Relaxed structures: InAl4P2As3

One point defect at a time was put into InAl4P2As3: Al vacancy (site 2 of 4); P vacancy (next to 2 Al and 2 In); As vacancy (site 3 of 3). The perfect cell has 30 atoms. Its lattice was held, and the atoms relaxed.

InAl4P2As3 (Cm), relaxed in r2SCAN:
{"group": "Cm", "cell": {"a": 13.293, "b": 4.018, "c": 9.826, "beta": 119.32}, "sites": [["Al", "2a", 0.0066, 0, 0.0079], ["Al", "2a", 0.1004, 0.5, 0.3985], ["Al", "2a", 0.2036, 0, 0.8107], ["Al", "2a", 0.2934, 0.5, 0.1911], ["As", "2a", 0.1119, 0.5, 0.6557], ["As", "2a", 0.4041, 0, 0.864], ["As", "2a", 0.4972, 0.5, 0.2523], ["In", "2a", 0.3957, 0, 0.5916], ["P", "2a", 0.1995, 0, 0.0505], ["P", "2a", 0.2875, 0.5, 0.4277]]}

InAl4P2As3 (Cm), relaxed in PBEsol:
{"group": "Cm", "cell": {"a": 13.271, "b": 4.014, "c": 9.807, "beta": 119.37}, "sites": [["Al", "2a", 0.0068, 0, 0.0077], ["Al", "2a", 0.1006, 0.5, 0.3985], ["Al", "2a", 0.2034, 0, 0.8111], ["Al", "2a", 0.2933, 0.5, 0.191], ["As", "2a", 0.1116, 0.5, 0.6557], ["As", "2a", 0.4039, 0, 0.8634], ["As", "2a", 0.4972, 0.5, 0.2522], ["In", "2a", 0.3955, 0, 0.5911], ["P", "2a", 0.1998, 0, 0.0511], ["P", "2a", 0.2879, 0.5, 0.4281]]}

A neutral Al vacancy (site 2 of 4) in InAl4P2As3 (Cm), 30-atom cell, relaxed in r2SCAN:
29
Lattice="6.6466 -6.0273 0.0085 6.6466 6.0273 0.0085 -4.823 0 8.5604" pbc="T T T"
As 7.251 0.025 1.166
As 7.251 3.993 1.166
As 7.482 -4.018 1.261
Al 3.015 -1.997 1.607
Al 9.662 -0.012 1.615
As 3.418 0.039 2.906
As 3.418 3.979 2.906
As 3.524 -4.018 2.961
In 6.11 -4.018 3.494
In 5.989 0.019 3.476
In 5.989 3.999 3.476
P 6.683 -1.996 4.91
P 0.037 -0.013 4.902
P 6.707 2.009 4.89
Al 2.39 -0.01 5.135
Al 2.39 4.028 5.135
Al 2.415 -4.018 5.162
As 3.09 -2.012 6.422
As -3.557 0.003 6.414
As 3.076 2.009 6.391
Al 5.503 2.009 6.931
Al 5.513 -2.039 6.977
Al -1.134 0.029 6.969
P -0.552 -2.027 8.143
P 6.095 0.018 8.151
P -0.618 2.009 8.164
Al 1.71 2.009 8.461
Al 1.832 -5.997 8.55
Al 1.832 -2.039 8.55

A neutral Al vacancy (site 2 of 4) in InAl4P2As3 (Cm), 30-atom cell, relaxed in PBEsol:
29
Lattice="6.6357 -6.0207 0.0065 6.6357 6.0207 0.0065 -4.8176 0 8.5424" pbc="T T T"
As 7.238 0.027 1.179
As 7.237 3.987 1.179
As 7.611 -4.014 1.282
Al 3.023 -1.97 1.622
Al 9.659 -0.037 1.629
As 3.37 0.16 2.83
As 3.37 3.853 2.83
As 3.527 -4.014 2.945
In 6.115 -4.014 3.454
In 5.942 0.022 3.472
In 5.942 3.991 3.472
P 6.659 -1.995 4.887
P 0.023 -0.012 4.88
P 6.682 2.007 4.878
Al 2.412 -4.014 5.146
Al 2.384 -0.007 5.09
Al 2.384 4.021 5.09
As 3.091 -2 6.401
As -3.545 -0.007 6.395
As 3.05 2.007 6.378
Al 5.485 2.007 6.926
Al 5.515 -2.043 6.971
Al -1.121 0.037 6.964
P -0.54 -2.026 8.135
P 6.096 0.02 8.141
P -0.672 2.007 8.22
Al 1.676 2.007 8.447
Al 1.846 -5.981 8.541
Al 1.846 -2.047 8.541

A neutral P vacancy (next to 2 Al and 2 In) in InAl4P2As3 (Cm), 30-atom cell, relaxed in r2SCAN:
29
Lattice="6.6466 -6.0273 0.0085 6.6466 6.0273 0.0085 -4.823 0 8.5604" pbc="T T T"
As 7.268 -4.028 1.204
As 7.268 0.01 1.204
As 7.265 4.018 1.171
Al 9.688 0.056 1.63
Al 3.041 1.953 1.622
Al 3.045 -2.009 1.66
As 3.46 4.018 2.89
As 3.65 -3.988 2.984
As 3.65 -0.03 2.984
In 6.026 4.018 3.49
In 6.294 -3.727 3.721
In 6.294 -0.291 3.721
P 0.058 0.006 4.865
P 6.704 2.003 4.873
Al 2.149 4.018 4.969
Al 2.405 -4.038 5.109
Al 2.405 0.02 5.109
As 9.634 -0.063 6.349
As 2.987 2.072 6.341
As 3.05 -2.009 6.366
Al -1.195 -0.061 6.857
Al 5.451 2.07 6.866
Al 5.307 -2.009 7.203
P -0.588 -2.009 8.136
P 6.058 0.042 8.095
P -0.588 1.967 8.087
Al 1.792 -2.009 8.524
Al 8.429 0.005 8.504
Al 1.782 2.005 8.496

A neutral P vacancy (next to 2 Al and 2 In) in InAl4P2As3 (Cm), 30-atom cell, relaxed in PBEsol:
29
Lattice="6.6357 -6.0207 0.0065 6.6357 6.0207 0.0065 -4.8176 0 8.5424" pbc="T T T"
As 7.248 -4.019 1.229
As 7.248 0.005 1.229
As 7.245 4.014 1.173
Al 9.676 0.046 1.612
Al 3.04 1.961 1.606
Al 3.041 -2.007 1.654
As 3.442 4.014 2.899
As 3.654 -3.988 2.971
As 3.654 -0.026 2.971
In 6.007 4.014 3.486
In 6.268 -3.709 3.739
In 6.268 -0.304 3.739
P 0.05 0.012 4.849
P 6.686 1.995 4.856
Al 2.12 4.014 4.981
Al 2.397 -4.035 5.091
Al 2.397 0.021 5.091
As 3.05 -2.007 6.341
As 9.614 -0.062 6.339
As 2.979 2.069 6.332
Al -1.192 -0.061 6.848
Al 5.443 2.068 6.854
Al 5.362 -2.007 7.065
P -0.581 -2.007 8.118
P 6.044 0.037 8.061
P -0.591 1.97 8.054
Al 1.8 -2.007 8.505
Al 8.404 0.013 8.491
Al 1.768 1.993 8.484

A neutral As vacancy (site 3 of 3) in InAl4P2As3 (Cm), 30-atom cell, spin-polarized, relaxed in r2SCAN:
29
Lattice="6.6466 -6.0273 0.0085 6.6466 6.0273 0.0085 -4.823 0 8.5604" pbc="T T T"
As 7.252 0.12 1.037
As 7.252 3.898 1.037
As 7.287 -4.018 1.19
Al 3.076 2.009 1.636
Al 2.962 -1.975 1.693
Al 9.609 -0.034 1.702
As 3.488 -4.018 2.956
As 3.427 0.048 3.086
As 3.427 3.971 3.086
In 6.04 0.001 3.41
In 6.04 4.017 3.41
In 6.059 -4.018 3.521
P 6.698 -1.983 4.891
P 0.051 -0.027 4.882
P 6.676 2.009 4.881
Al 2.398 -4.018 5.147
Al 2.352 0.141 5.409
Al 2.352 3.878 5.409
As 3.046 -2.009 6.416
As -3.601 0 6.408
Al 5.461 -2.031 6.903
Al -1.186 0.022 6.895
Al 5.887 2.009 7.064
Al 1.899 2.009 7.887
P -0.54 2.009 8.084
P -0.596 -1.962 8.193
P 6.05 -0.047 8.202
Al 1.806 -1.992 8.534
Al 8.453 -0.017 8.543

A neutral As vacancy (site 3 of 3) in InAl4P2As3 (Cm), 30-atom cell, spin-polarized, relaxed in PBEsol:
29
Lattice="6.6357 -6.0207 0.0065 6.6357 6.0207 0.0065 -4.8176 0 8.5424" pbc="T T T"
As 7.232 0.131 1.026
As 7.232 3.883 1.026
As 7.281 -4.014 1.189
Al 3.086 2.007 1.628
Al 2.953 -1.965 1.691
Al 9.588 -0.042 1.697
As 3.485 -4.014 2.943
As 3.42 0.052 3.092
As 3.42 3.962 3.092
In 6.032 0.001 3.399
In 6.032 4.012 3.399
In 6.05 -4.014 3.515
P 6.695 -1.98 4.874
P 0.06 -0.026 4.867
P 6.652 2.007 4.864
Al 2.385 -4.014 5.131
Al 2.356 0.172 5.416
Al 2.356 3.842 5.416
As 3.037 -2 6.395
As 3.037 6.014 6.395
Al 5.452 -2.031 6.884
Al -1.183 0.024 6.877
Al 5.841 2.007 7.048
Al 1.907 2.007 7.847
P -0.526 2.007 8.06
P -0.605 -1.953 8.176
P 6.031 -0.054 8.183
Al 1.794 -1.991 8.512
Al 8.43 -0.016 8.518
